Relaxed structures: HfGe2TiO8

In HfGe2TiO8, every Ti atom was replaced by Si or Nb. Each began in the structure of HfGe2TiO8, and the atoms and the lattice relaxed within its symmetry.

HfGe2SiO8 (Pmm2), held on the lattice of HfGe2TiO8, relaxed in PBE+D3(BJ) (VASP):
{"group": "Pmm2", "cell": {"a": 3.069, "b": 3.681, "c": 11.877}, "sites": [["Ge", "1a", 0, 0, 0.0309], ["Ge", "1d", 0.5, 0.5, 0.7317], ["Hf", "1a", 0, 0, 0.5247], ["O", "1b", 0, 0.5, 0.0841], ["O", "1b", 0, 0.5, 0.2858], ["O", "1b", 0, 0.5, 0.5935], ["O", "1b", 0, 0.5, 0.8132], ["O", "1c", 0.5, 0, 0.1702], ["O", "1c", 0.5, 0, 0.4271], ["O", "1c", 0.5, 0, 0.6741], ["O", "1c", 0.5, 0, 0.9492], ["Si", "1d", 0.5, 0.5, 0.2155]]}
